Relaxed structures: NiI2

In NiI2 at 3 GPa, every Ni atom was replaced by Fe, Co or Cd. Each began in the structure of NiI2, and the atoms and the lattice relaxed at 3 GPa within its symmetry.

CoI2 (R-3m), at 3 GPa, spin-polarized, relaxed in rev-vdW-DF2 (VASP):
{"group": "R-3m", "cell": {"a": 3.776, "c": 17.924}, "sites": [["Co", "3a", 0, 0, 0], ["I", "6c", 0, 0, 0.2525]]}

CdI2 (R-3m), at 3 GPa, relaxed in rev-vdW-DF2 (VASP):
{"group": "R-3m", "cell": {"a": 4.139, "c": 19.556}, "sites": [["Cd", "3a", 0, 0, 0], ["I", "6c", 0, 0, 0.2443]]}
